Relaxed structures: In2Al3As5

Films of In2Al3As5 with (010) faces were cut to different thicknesses. Each has the bulk's composition, and bare surfaces. Indices refer to the conventional cell of the ordered crystal (Cm). On the cubic axes of the simpler crystal in which Al and In aren't told apart, (010) is of the type {110}. The in-plane lattice was held at the bulk's, and all atoms relaxed.

In2Al3As5 (Cm), relaxed in r2SCAN+rVV10:
{"group": "Cm", "cell": {"a": 13.644, "b": 4.118, "c": 10.095, "beta": 119.43}, "sites": [["Al", "2a", 0.2008, 0, 0.8002], ["Al", "2a", 0.4065, 0, 0.6113], ["Al", "2a", 0.4943, 0.5, 0.9892], ["As", "2a", 0.0045, 0, 0.7514], ["As", "2a", 0.0846, 0.5, 0.1309], ["As", "2a", 0.2131, 0, 0.5662], ["As", "2a", 0.2982, 0.5, 0.9373], ["As", "2a", 0.3993, 0, 0.3651], ["In", "2a", 0.1028, 0.5, 0.4021], ["In", "2a", 0.2959, 0.5, 0.1963]]}

The (010) surface of In2Al3As5 (Cm), 4.1 Å film, relaxed in HSE06:
20
Lattice="12.3846 0.0065 0 -2.7563 9.7471 0 0 0 15.0638" pbc="T T F"
As 9.77 5.122 6.133
As -1.312 9.226 6.089
As 8.529 1.336 6.314
As 3.043 3.487 6.278
As 4.417 7.27 6.485
In -0.925 6.856 7.11
In 3.184 1.049 7.231
Al 10.144 2.952 7.165
Al 6.027 8.896 7.346
Al 4.577 5.012 7.395
Al 12.147 0.141 7.669
Al 1.213 4.019 7.718
In 7.998 5.926 7.833
Al 2.573 7.822 7.899
In 6.646 1.985 7.954
As -0.397 2.393 8.579
As 0.958 6.207 8.75
As 7.857 8.364 8.786
As 4.956 0.245 8.93
As 6.258 4.356 8.975

The (010) surface of In2Al3As5 (Cm), 4.1 Å film, relaxed in PBEsol:
20
Lattice="12.364 0.0003 0 -2.7567 9.7175 0 0 0 15.0638" pbc="T T F"
As 9.759 5.099 6.143
As -1.318 9.192 6.09
As 8.532 1.329 6.304
As 3.033 3.47 6.25
As 4.419 7.243 6.445
In -0.931 6.838 7.144
In 3.166 1.048 7.242
Al 10.129 2.939 7.205
Al 4.552 4.995 7.394
Al 6.008 8.864 7.362
Al 12.112 0.137 7.67
Al 1.204 4.005 7.702
In 7.97 5.907 7.822
In 6.629 1.98 7.92
Al 2.568 7.798 7.859
As -0.384 2.384 8.619
As 0.971 6.188 8.76
As 7.836 8.328 8.813
As 4.955 0.24 8.921
As 6.242 4.334 8.974

The (010) surface of In2Al3As5 (Cm), 4.1 Å film, relaxed in r2SCAN:
20
Lattice="12.3992 -0.012 0 -2.7742 9.7382 0 0 0 15.0638" pbc="T T F"
As 9.769 5.097 6.133
As -1.328 9.216 6.089
As 8.534 1.32 6.324
As 3.046 3.48 6.285
As 4.413 7.255 6.504
In -0.941 6.848 7.111
In 3.188 1.042 7.232
Al 10.147 2.933 7.164
Al 4.58 4.998 7.397
Al 6.023 8.876 7.351
Al 12.167 0.123 7.667
Al 1.211 4.013 7.713
In 8 5.905 7.832
Al 2.56 7.808 7.9
In 6.645 1.973 7.953
As -0.4 2.392 8.56
As 0.947 6.195 8.74
As 7.859 8.343 8.778
As 4.957 0.234 8.93
As 6.258 4.341 8.975

The (010) surface of In2Al3As5 (Cm), 4.1 Å film, relaxed in r2SCAN+rVV10:
20
Lattice="12.3592 -0.0091 0 -2.763 9.7093 0 0 0 15.0638" pbc="T T F"
As 9.741 5.087 6.126
As -1.32 9.19 6.086
As 8.506 1.318 6.315
As 3.038 3.469 6.28
As 4.399 7.235 6.497
In -0.937 6.829 7.115
In 3.178 1.039 7.237
Al 10.115 2.928 7.163
Al 4.566 4.983 7.397
Al 6.006 8.851 7.351
Al 12.127 0.124 7.667
Al 1.207 4.001 7.713
In 7.976 5.889 7.827
In 6.624 1.97 7.949
Al 2.554 7.787 7.901
As -0.4 2.384 8.567
As 0.945 6.177 8.748
As 7.836 8.319 8.784
As 4.943 0.236 8.938
As 6.241 4.33 8.978

The (010) surface of In2Al3As5 (Cm), 6.2 Å film, relaxed in HSE06:
30
Lattice="12.3846 0.0065 0 -2.7563 9.7471 0 0 0 17.1276" pbc="T T F"
As 8.42 1.391 6.212
As 9.611 5.154 6.177
As 2.688 3.613 6.319
As -1.599 9.319 6.29
As 4.175 7.366 6.358
In 3.195 1.105 6.818
In -0.902 6.854 6.795
Al 10.186 2.91 6.904
Al 4.546 5.041 6.947
Al 6.024 8.848 6.933
As 5.01 0.301 8.564
In 7.174 1.809 8.564
As -0.449 2.403 8.564
Al 1.609 3.893 8.564
As 6.238 4.319 8.564
In 8.488 5.703 8.564
As 0.977 6.278 8.564
Al 3.039 7.694 8.564
As 7.766 8.29 8.564
Al -2.572 9.718 8.564
Al 10.186 2.91 10.224
Al 4.546 5.041 10.181
Al 6.024 8.848 10.195
In 3.195 1.105 10.31
In -0.902 6.854 10.332
As 2.688 3.613 10.809
As 4.175 7.366 10.77
As -1.599 9.319 10.838
As 8.42 1.391 10.916
As 9.611 5.154 10.951

The (010) surface of In2Al3As5 (Cm), 6.2 Å film, relaxed in PBEsol:
30
Lattice="12.364 0.0003 0 -2.7567 9.7175 0 0 0 17.1276" pbc="T T F"
As 8.395 1.387 6.202
As 9.58 5.137 6.171
As 2.672 3.603 6.309
As 4.155 7.345 6.345
As -1.61 9.294 6.283
In 3.182 1.103 6.842
In -0.914 6.836 6.819
Al 10.162 2.898 6.922
Al 4.53 5.024 6.967
Al 6.003 8.82 6.952
As 5.014 0.291 8.564
In 7.187 1.787 8.564
As -0.437 2.392 8.564
Al 1.623 3.871 8.564
As 6.242 4.291 8.564
In 8.493 5.673 8.564
As 0.982 6.255 8.564
Al 3.055 7.657 8.564
As 7.763 8.254 8.564
Al -2.553 9.684 8.564
Al 10.162 2.898 10.205
Al 4.53 5.024 10.161
Al 6.003 8.82 10.176
In 3.182 1.103 10.286
In -0.914 6.836 10.309
As 2.672 3.603 10.819
As 4.155 7.345 10.783
As -1.61 9.294 10.844
As 8.395 1.387 10.926
As 9.58 5.137 10.956

The (010) surface of In2Al3As5 (Cm), 6.2 Å film, relaxed in r2SCAN:
30
Lattice="12.3992 -0.012 0 -2.7742 9.7382 0 0 0 17.1276" pbc="T T F"
As 8.433 1.372 6.212
As 9.614 5.131 6.177
As 2.687 3.606 6.323
As -1.62 9.311 6.294
As 4.175 7.347 6.361
In 3.197 1.099 6.819
In -0.915 6.849 6.797
Al 10.195 2.891 6.898
Al 4.547 5.026 6.943
Al 6.021 8.825 6.928
As 5.018 0.288 8.564
In 7.183 1.796 8.564
As -0.461 2.405 8.564
Al 1.6 3.885 8.564
As 6.235 4.304 8.564
In 8.491 5.685 8.564
As 0.97 6.27 8.564
Al 3.033 7.678 8.564
As 7.757 8.27 8.564
Al -2.597 9.714 8.564
Al 10.195 2.891 10.23
Al 4.547 5.026 10.185
Al 6.021 8.825 10.2
In 3.197 1.099 10.308
In -0.915 6.849 10.331
As 2.687 3.606 10.804
As 4.175 7.347 10.767
As -1.62 9.311 10.834
As 8.433 1.372 10.915
As 9.614 5.131 10.951

The (010) surface of In2Al3As5 (Cm), 6.2 Å film, relaxed in r2SCAN+rVV10:
30
Lattice="12.3592 -0.0091 0 -2.763 9.7093 0 0 0 17.1276" pbc="T T F"
As 8.401 1.373 6.21
As 9.579 5.124 6.176
As 2.674 3.594 6.322
As -1.617 9.287 6.294
As 4.158 7.326 6.359
In 3.189 1.094 6.824
In -0.91 6.831 6.802
Al 10.163 2.887 6.895
Al 4.537 5.009 6.94
Al 6.005 8.799 6.925
As 5.005 0.289 8.564
In 7.168 1.791 8.564
As -0.46 2.398 8.564
Al 1.597 3.871 8.564
As 6.22 4.291 8.564
In 8.471 5.67 8.564
As 0.969 6.251 8.564
Al 3.028 7.654 8.564
As 7.736 8.247 8.564
Al -2.583 9.685 8.564
Al 10.163 2.887 10.232
Al 4.537 5.009 10.187
Al 6.005 8.799 10.202
In 3.189 1.094 10.304
In -0.91 6.831 10.326
As 2.674 3.594 10.805
As 4.158 7.326 10.768
As -1.617 9.287 10.834
As 8.401 1.373 10.918
As 9.579 5.124 10.952

The (010) surface of In2Al3As5 (Cm), 8.3 Å film, relaxed in HSE06:
40
Lattice="12.3846 0.0065 0 -2.7563 9.7471 0 0 0 19.1914" pbc="T T F"
As 9.625 5.162 6.142
As 8.431 1.397 6.175
As 2.69 3.597 6.295
As 4.185 7.359 6.349
As -1.619 9.311 6.263
In 3.125 1.106 6.939
In -0.948 6.873 6.915
Al 10.126 2.939 7
Al 5.957 8.886 7.044
Al 4.475 5.055 7.068
Al 0.077 0.001 8.443
In 7.057 1.882 8.387
Al 1.522 3.883 8.444
In 8.369 5.784 8.389
Al 2.966 7.715 8.455
As 4.963 0.306 8.594
As -0.517 2.423 8.631
As 0.949 6.277 8.6
As 6.167 4.363 8.654
As 7.676 8.339 8.662
As 2.862 3.462 10.529
As -1.404 9.233 10.537
As 8.52 1.407 10.592
As 9.777 5.182 10.597
As 4.297 7.3 10.561
Al 10.536 2.845 10.736
Al 4.891 4.878 10.749
Al 6.336 8.76 10.748
In 3.555 0.907 10.802
In -0.514 6.752 10.804
Al 12.046 0.185 12.123
Al 1.143 4.01 12.148
Al 2.555 7.809 12.191
In 6.622 2.002 12.276
In 7.939 5.983 12.252
As -0.629 2.482 12.842
As 5.952 4.441 12.929
As 7.504 8.473 12.897
As 4.811 0.285 13.049
As 0.86 6.267 13.016

The (010) surface of In2Al3As5 (Cm), 8.3 Å film, relaxed in PBEsol:
40
Lattice="12.364 0.0003 0 -2.7567 9.7175 0 0 0 19.1914" pbc="T T F"
As 9.599 5.142 6.147
As 8.409 1.392 6.17
As 2.674 3.586 6.285
As 4.168 7.337 6.331
As -1.624 9.283 6.26
In 3.109 1.107 6.97
Al 10.096 2.926 7.033
In -0.962 6.854 6.95
Al 4.452 5.042 7.093
Al 5.931 8.86 7.069
In 7.054 1.869 8.388
Al 1.525 3.863 8.443
In 8.361 5.76 8.396
Al 2.97 7.684 8.447
Al -2.668 9.716 8.445
As 4.962 0.299 8.599
As -0.509 2.413 8.645
As 0.953 6.255 8.608
As 6.162 4.341 8.658
As 7.667 8.307 8.671
As 2.864 3.448 10.52
As 4.295 7.272 10.547
As -1.398 9.2 10.533
As 8.514 1.396 10.583
As 9.765 5.158 10.593
Al 10.531 2.825 10.744
Al 4.892 4.857 10.746
Al 6.329 8.722 10.749
In 3.557 0.901 10.796
In -0.506 6.727 10.804
Al 12.012 0.184 12.099
Al 1.128 4.001 12.122
In 6.598 1.995 12.241
In 7.912 5.966 12.222
Al 2.536 7.785 12.159
As -0.636 2.478 12.86
As 5.936 4.424 12.931
As 7.478 8.445 12.906
As 4.796 0.284 13.045
As 0.848 6.251 13.022

The (010) surface of In2Al3As5 (Cm), 8.3 Å film, relaxed in r2SCAN:
40
Lattice="12.3992 -0.012 0 -2.7742 9.7382 0 0 0 19.1914" pbc="T T F"
As 9.626 5.139 6.146
As 8.441 1.379 6.177
As 2.688 3.59 6.302
As -1.641 9.302 6.272
As 4.182 7.342 6.358
In 3.127 1.1 6.938
In -0.962 6.866 6.917
Al 10.136 2.919 6.991
Al 5.957 8.863 7.034
Al 4.48 5.04 7.057
Al 0.074 0.003 8.45
In 7.065 1.869 8.389
Al 1.515 3.875 8.447
In 8.373 5.764 8.394
Al 2.958 7.7 8.459
As 4.97 0.295 8.589
As -0.526 2.423 8.623
As 6.163 4.349 8.648
As 0.943 6.267 8.597
As 7.669 8.319 8.658
As 2.856 3.456 10.533
As -1.423 9.224 10.543
As 8.529 1.392 10.595
As 9.782 5.158 10.602
As 4.287 7.286 10.568
Al 10.545 2.825 10.732
Al 4.886 4.866 10.742
Al 6.327 8.738 10.745
In 3.56 0.901 10.797
In -0.521 6.745 10.803
Al 12.067 0.165 12.134
Al 1.145 4 12.157
Al 2.55 7.794 12.201
In 6.625 1.991 12.274
In 7.939 5.963 12.253
As -0.631 2.479 12.834
As 5.946 4.427 12.919
As 7.5 8.453 12.889
As 4.814 0.276 13.045
As 0.855 6.255 13.014

The (010) surface of In2Al3As5 (Cm), 8.3 Å film, relaxed in r2SCAN+rVV10:
40
Lattice="12.3592 -0.0091 0 -2.763 9.7093 0 0 0 19.1914" pbc="T T F"
As 9.593 5.131 6.147
As 8.411 1.379 6.176
As 2.676 3.579 6.3
As -1.636 9.276 6.273
As 4.167 7.322 6.354
In 3.117 1.097 6.948
In -0.957 6.847 6.928
Al 10.104 2.914 6.993
Al 5.94 8.837 7.036
Al 4.468 5.024 7.057
Al 0.075 0.002 8.45
In 7.047 1.867 8.389
Al 1.511 3.862 8.446
In 8.35 5.75 8.396
Al 2.953 7.677 8.458
As 4.956 0.295 8.595
As -0.524 2.416 8.628
As 0.942 6.249 8.602
As 6.146 4.337 8.652
As 7.646 8.296 8.663
As 2.848 3.446 10.528
As -1.415 9.197 10.539
As 8.503 1.39 10.589
As 9.755 5.146 10.597
As 4.274 7.266 10.564
Al 10.514 2.818 10.733
Al 4.873 4.852 10.742
Al 6.309 8.712 10.745
In 3.552 0.899 10.795
In -0.514 6.726 10.802
Al 12.029 0.165 12.134
Al 1.142 3.987 12.155
In 7.915 5.947 12.243
Al 2.543 7.774 12.198
In 6.604 1.988 12.263
As -0.631 2.472 12.837
As 5.925 4.417 12.918
As 7.474 8.429 12.891
As 4.795 0.281 13.045
As 0.85 6.238 13.015
